Relaxed structures: Si4GeC3

In Si4GeC3, one Ge atom in 4 was replaced by B or N. All runs used one cell of 32 atoms, in which the atoms and the lattice relaxed.

B substituting for Ge in Si4GeC3 (P-43m), 1 in 4, relaxed in PBE (VASP):
{"group": "I-43m", "cell": {"a": 9.253}, "sites": [["B", "2a", 0, 0, 0], ["C", "24g", 0.0003, 0.2465, 0.2465], ["Ge", "6b", 0, 0, 0.5], ["Si", "8c", 0.1203, 0.1203, 0.8797], ["Si", "24g", 0.1366, 0.3606, 0.6394]]}

N substituting for Ge in Si4GeC3 (P-43m), 1 in 4, relaxed in PBE (VASP):
{"group": "I-43m", "cell": {"a": 9.187}, "sites": [["C", "24g", 0.0006, 0.2429, 0.2429], ["Ge", "6b", 0, 0, 0.5], ["N", "2a", 0, 0, 0], ["Si", "8c", 0.1219, 0.1219, 0.8781], ["Si", "24g", 0.1378, 0.3596, 0.6404]]}
